Relaxed structures: Hg5Sb

In Hg5Sb, every Hg atom was replaced by Zn, Ag or Pb. Each began in the structure of Hg5Sb, and the atoms and the lattice relaxed within its symmetry.

Pb5Sb (R32), held on the lattice of Hg5Sb, relaxed in PBEsol (VASP):
{"group": "R32", "cell": {"a": 5.749, "c": 15.141}, "sites": [["Pb", "6c", 0, 0, 0.3339], ["Pb", "9e", 0, 0.6642, 0.5], ["Sb", "3a", 0, 0, 0]]}
